Relaxed structures: Mn2SbBi

Films of Mn2SbBi with (11-20) faces were cut to different thicknesses. Each has the bulk's composition, and bare surfaces. The in-plane lattice was held at the bulk's, and all atoms relaxed.

Mn2SbBi (P-6m2), spin-polarized, relaxed in PBE (GPAW):
{"group": "P-6m2", "cell": {"a": 4.192, "c": 5.697}, "sites": [["Bi", "1c", "1/3", "2/3", 0], ["Mn", "2i", "2/3", "1/3", 0.2585], ["Sb", "1b", 0, 0, 0.5]]}
